Relaxed structures: PbSe

One point defect at a time was put into PbSe: Se interstitial; Pb interstitial. The perfect cell has 32 atoms. Its lattice was held, and the atoms relaxed.

A neutral Se interstitial in PbSe (Fm-3m), 32-atom cell, relaxed in r2SCAN:
{"group": "Fmm2", "cell": {"a": 17.473, "b": 17.473, "c": 12.355}, "sites": [["Pb", "8c", 0, 0.1214, 0.3716], ["Pb", "8c", 0, 0.1564, 0.8607], ["Pb", "8d", 0.1229, 0, 0.1194], ["Pb", "8d", 0.1245, 0, 0.6282], ["Pb", "16e", 0.1271, 0.2489, 0.1233], ["Pb", "16e", 0.2461, 0.1255, 0.374], ["Se", "4a", 0, 0, 0.8948], ["Se", "8c", 0, 0.129, 0.6252], ["Se", "8c", 0, 0.1333, 0.1325], ["Se", "8d", 0.1208, 0, 0.3766], ["Se", "8d", 0.1455, 0, 0.8769], ["Se", "16e", 0.1325, 0.2478, 0.381], ["Se", "16e", 0.2487, 0.1211, 0.128]]}

A neutral Se interstitial in PbSe (Fm-3m), 32-atom cell, relaxed in PBEsol:
{"group": "Fmm2", "cell": {"a": 17.26, "b": 17.26, "c": 12.205}, "sites": [["Pb", "8c", 0, 0.1225, 0.3712], ["Pb", "8c", 0, 0.1562, 0.8601], ["Pb", "8d", 0.1211, 0, 0.1205], ["Pb", "8d", 0.124, 0, 0.6266], ["Pb", "16e", 0.128, 0.2496, 0.125], ["Pb", "16e", 0.2462, 0.1255, 0.3743], ["Se", "4a", 0, 0, 0.9016], ["Se", "8c", 0, 0.1278, 0.6238], ["Se", "8c", 0, 0.1337, 0.1305], ["Se", "8d", 0.122, 0, 0.3755], ["Se", "8d", 0.1455, 0, 0.8761], ["Se", "16e", 0.1317, 0.2469, 0.3816], ["Se", "16e", 0.2485, 0.1213, 0.1272]]}

A neutral Pb interstitial in PbSe (Fm-3m), 32-atom cell, spin-polarized, relaxed in r2SCAN:
{"group": "I-43m", "cell": {"a": 12.355}, "sites": [["Pb", "2a", 0, 0, 0], ["Pb", "8c", 0.1475, 0.1475, 0.8525], ["Pb", "24g", 0.1237, 0.1237, 0.3737], ["Se", "8c", 0.1369, 0.1369, 0.1369], ["Se", "24g", 0.1219, 0.1219, 0.6224]]}
